Relaxed structures: Pb5SnSe6

Biaxial strain was applied to Pb5SnSe6 in the (11-20) plane. Positive strain is tensile. Indices refer to the conventional cell of the ordered crystal (P-3m1). On the cubic axes of the simpler crystal in which Sn and Pb aren't told apart, (11-20) is of the type {110}. The atoms and the rest of the lattice relaxed, so that the only stress is the imposed one.

Pb5SnSe6 (P-3m1), +1% biaxial strain in the (11-20) plane, relaxed in HSE06 (VASP):
{"group": "C2/m", "cell": {"a": 7.595, "b": 4.311, "c": 21.506, "beta": 90.0}, "sites": [["Pb", "2a", 0, 0, 0], ["Pb", "4i", 0.1666, 0.5, 0.832], ["Pb", "4i", 0.1668, 0.5, 0.336], ["Se", "4i", 0.0001, 0, 0.2521], ["Se", "4i", 0.1665, 0.5, 0.5795], ["Se", "4i", 0.1667, 0.5, 0.084], ["Sn", "2c", 0, 0, 0.5]]}

Pb5SnSe6 (P-3m1), +1% biaxial strain in the (11-20) plane, relaxed in PBEsol (VASP):
{"group": "C2/m", "cell": {"a": 7.513, "b": 4.264, "c": 21.286, "beta": 90.0}, "sites": [["Pb", "2a", 0, 0, 0], ["Pb", "4i", 0.1666, 0.5, 0.832], ["Pb", "4i", 0.1668, 0.5, 0.3361], ["Se", "4i", 0.0001, 0, 0.2522], ["Se", "4i", 0.1665, 0.5, 0.5792], ["Se", "4i", 0.1667, 0.5, 0.0841], ["Sn", "2c", 0, 0, 0.5]]}

Pb5SnSe6 (P-3m1), +1% biaxial strain in the (11-20) plane, relaxed in r2SCAN (VASP):
{"group": "C2/m", "cell": {"a": 7.608, "b": 4.318, "c": 21.552, "beta": 90.0}, "sites": [["Pb", "2a", 0, 0, 0], ["Pb", "4i", 0.1666, 0.5, 0.832], ["Pb", "4i", 0.1668, 0.5, 0.3361], ["Se", "4i", 0.0001, 0, 0.2522], ["Se", "4i", 0.1665, 0.5, 0.5794], ["Se", "4i", 0.1667, 0.5, 0.0841], ["Sn", "2c", 0, 0, 0.5]]}

Pb5SnSe6 (P-3m1), +2% biaxial strain in the (11-20) plane, relaxed in HSE06 (VASP):
{"group": "C2/m", "cell": {"a": 7.67, "b": 4.281, "c": 21.719, "beta": 90.0}, "sites": [["Pb", "2a", 0, 0, 0], ["Pb", "4i", 0.1666, 0.5, 0.8321], ["Pb", "4i", 0.1669, 0.5, 0.3359], ["Se", "4i", 0.0003, 0, 0.252], ["Se", "4i", 0.1662, 0.5, 0.5796], ["Se", "4i", 0.1667, 0.5, 0.084], ["Sn", "2c", 0, 0, 0.5]]}

Pb5SnSe6 (P-3m1), +2% biaxial strain in the (11-20) plane, relaxed in PBEsol (VASP):
{"group": "C2/m", "cell": {"a": 7.587, "b": 4.234, "c": 21.497, "beta": 90.0}, "sites": [["Pb", "2a", 0, 0, 0], ["Pb", "4i", 0.1665, 0.5, 0.832], ["Pb", "4i", 0.1669, 0.5, 0.3361], ["Se", "4i", 0.0002, 0, 0.2522], ["Se", "4i", 0.1664, 0.5, 0.5793], ["Se", "4i", 0.1667, 0.5, 0.0841], ["Sn", "2c", 0, 0, 0.5]]}

Pb5SnSe6 (P-3m1), +2% biaxial strain in the (11-20) plane, relaxed in r2SCAN (VASP):
{"group": "C2/m", "cell": {"a": 7.684, "b": 4.288, "c": 21.766, "beta": 90.0}, "sites": [["Pb", "2a", 0, 0, 0], ["Pb", "4i", 0.1665, 0.5, 0.832], ["Pb", "4i", 0.1669, 0.5, 0.336], ["Se", "4i", 0.0003, 0, 0.2521], ["Se", "4i", 0.1663, 0.5, 0.5794], ["Se", "4i", 0.1667, 0.5, 0.084], ["Sn", "2c", 0, 0, 0.5]]}

Pb5SnSe6 (P-3m1), +3% biaxial strain in the (11-20) plane, relaxed in HSE06 (VASP):
{"group": "C2/m", "cell": {"a": 7.745, "b": 4.253, "c": 21.932, "beta": 90.0}, "sites": [["Pb", "2a", 0, 0, 0], ["Pb", "4i", 0.1666, 0.5, 0.8321], ["Pb", "4i", 0.1669, 0.5, 0.3359], ["Se", "4i", 0.0004, 0, 0.252], ["Se", "4i", 0.166, 0.5, 0.5797], ["Se", "4i", 0.1668, 0.5, 0.084], ["Sn", "2c", 0, 0, 0.5]]}

Pb5SnSe6 (P-3m1), +3% biaxial strain in the (11-20) plane, relaxed in PBEsol (VASP):
{"group": "C2/m", "cell": {"a": 7.662, "b": 4.204, "c": 21.708, "beta": 90.0}, "sites": [["Pb", "2a", 0, 0, 0], ["Pb", "4i", 0.1665, 0.5, 0.832], ["Pb", "4i", 0.167, 0.5, 0.336], ["Se", "4i", 0.0003, 0, 0.2522], ["Se", "4i", 0.1662, 0.5, 0.5793], ["Se", "4i", 0.1668, 0.5, 0.0841], ["Sn", "2c", 0, 0, 0.5]]}

Pb5SnSe6 (P-3m1), +3% biaxial strain in the (11-20) plane, relaxed in r2SCAN (VASP):
{"group": "C2/m", "cell": {"a": 7.759, "b": 4.258, "c": 21.979, "beta": 90.0}, "sites": [["Pb", "2a", 0, 0, 0], ["Pb", "4i", 0.1665, 0.5, 0.832], ["Pb", "4i", 0.167, 0.5, 0.336], ["Se", "4i", 0.0004, 0, 0.2521], ["Se", "4i", 0.166, 0.5, 0.5795], ["Se", "4i", 0.1668, 0.5, 0.084], ["Sn", "2c", 0, 0, 0.5]]}

Pb5SnSe6 (P-3m1), +3% biaxial strain in the (11-20) plane, other dimensions held, relaxed in HSE06 (VASP):
{"group": "C2/m", "cell": {"a": 7.745, "b": 4.341, "c": 21.932, "beta": 90.0}, "sites": [["Pb", "2a", 0, 0, 0], ["Pb", "4i", 0.1666, 0.5, 0.3359], ["Pb", "4i", 0.1668, 0.5, 0.8321], ["Se", "4i", 0.0002, 0, 0.252], ["Se", "4i", 0.1663, 0.5, 0.5797], ["Se", "4i", 0.1667, 0.5, 0.084], ["Sn", "2c", 0, 0, 0.5]]}

Pb5SnSe6 (P-3m1), +3% biaxial strain in the (11-20) plane, other dimensions held, relaxed in PBEsol (VASP):
{"group": "C2/m", "cell": {"a": 7.662, "b": 4.295, "c": 21.708, "beta": 90.0}, "sites": [["Pb", "2a", 0, 0, 0], ["Pb", "4i", 0.1667, 0.5, 0.832], ["Pb", "4i", 0.1667, 0.5, 0.336], ["Se", "4i", 0.0002, 0, 0.2522], ["Se", "4i", 0.1664, 0.5, 0.5794], ["Se", "4i", 0.1667, 0.5, 0.0841], ["Sn", "2c", 0, 0, 0.5]]}

Pb5SnSe6 (P-3m1), +3% biaxial strain in the (11-20) plane, other dimensions held, relaxed in r2SCAN (VASP):
{"group": "C2/m", "cell": {"a": 7.759, "b": 4.349, "c": 21.979, "beta": 90.0}, "sites": [["Pb", "2a", 0, 0, 0], ["Pb", "4i", 0.1666, 0.5, 0.3359], ["Pb", "4i", 0.1668, 0.5, 0.832], ["Se", "4i", 0.0002, 0, 0.252], ["Se", "4i", 0.1663, 0.5, 0.5796], ["Se", "4i", 0.1667, 0.5, 0.084], ["Sn", "2c", 0, 0, 0.5]]}
